Relaxed structures: NaBeP

In NaBeP, every P atom was replaced by N or Sb. Each began in the structure of NaBeP, and the atoms and the lattice relaxed within its symmetry.

NaBeN (P63/mmc), relaxed in PBEsol (Quantum ESPRESSO):
{"group": "P6_3/mmc", "cell": {"a": 2.943, "c": 7.988}, "sites": [["Be", "2c", "1/3", "2/3", 0.25], ["N", "2d", "1/3", "2/3", 0.75], ["Na", "2a", 0, 0, 0]]}

NaBeN (P63/mmc), relaxed in LDA (GPAW):
{"group": "P6_3/mmc", "cell": {"a": 2.919, "c": 7.804}, "sites": [["Be", "2c", "1/3", "2/3", 0.25], ["N", "2d", "1/3", "2/3", 0.75], ["Na", "2a", 0, 0, 0]]}
